Relaxed structures: CoGe

The crystal structure of CoGe was changed from P213 to zinc blende, NiAs type or Pm-3m. The composition was held, and the atoms and the lattice relaxed within each structure's symmetry.

CoGe (F-43m), unstable to distortion according to a learned potential, relaxed in PBEsol (GPAW):
{"group": "F-43m", "cell": {"a": 5.2}, "sites": [["Co", "4a", 0, 0, 0], ["Ge", "4d", 0.25, 0.25, 0.75]]}

CoGe (P63/mmc), unstable to distortion according to a learned potential, relaxed in PBEsol (GPAW):
{"group": "P6_3/mmc", "cell": {"a": 3.484, "c": 5.051}, "sites": [["Co", "2a", 0, 0, 0], ["Ge", "2c", "1/3", "2/3", 0.25]]}
